LiCuIn4 (I422)

The starting structure is that of Al2Cu (I4/mcm), with half of the Cu replaced by Li and Al replaced by In in one ordered arrangement.

How was it computed?
The geometry is from PBE (GPAW, 550 eV cutoff) under symmetry constraints. Values from the machine-learned potential MACE-MPA-0 follow a separate relaxation.

Computing times, on virtual CPUs of a shared server
Method | k-points | One run
PBE (GPAW) | 9×9×9 | 2.9 min on 2 CPUs
MACE-MPA-0 | n/a | under 1 s on 1 CPU
One run is the wall time to compute the 6-atom cell from scratch, at fixed geometry with those k-points, plus any analysis of its bands, orbitals and charges, which differs between methods.

The density of states is a broadened average over interpolated bands, and can be 20% or more from the value at the Fermi level itself. PBE: This metal's shear constants change too much with the k-mesh or smearing to give.

What does the calculation predict?
Formation energy (eV/atom): PBE gives −0.081, MACE-MPA-0 gives −0.073
Volume per atom (Å³): PBE gives 21.12, MACE-MPA-0 gives 21.07
Bulk modulus (GPa): PBE gives 46, MACE-MPA-0 gives 42
Density of states at E_F (states/eV per atom): PBE gives 0.42
Highest phonon at Γ (cm⁻¹): PBE gives 355, MACE-MPA-0 gives 346

It has no band gap in PBE.

What is known of its stability?
At 0 K, PBE finds no imaginary vibration at the zone centre.

Where are the atoms?
The crystal is tetragonal (I422). Its primitive cell in extended XYZ format, in Å:
6
Lattice="-3.3607 3.3607 2.8044 3.3607 -3.3607 2.8044 3.3607 3.3607 -2.8044" pbc="T T T"
Li 0 0 0
Cu 0 0 2.804
In 1.113 2.247 1.402
In 4.474 1.113 1.402
In 2.247 -1.113 1.402
In -1.113 4.474 1.402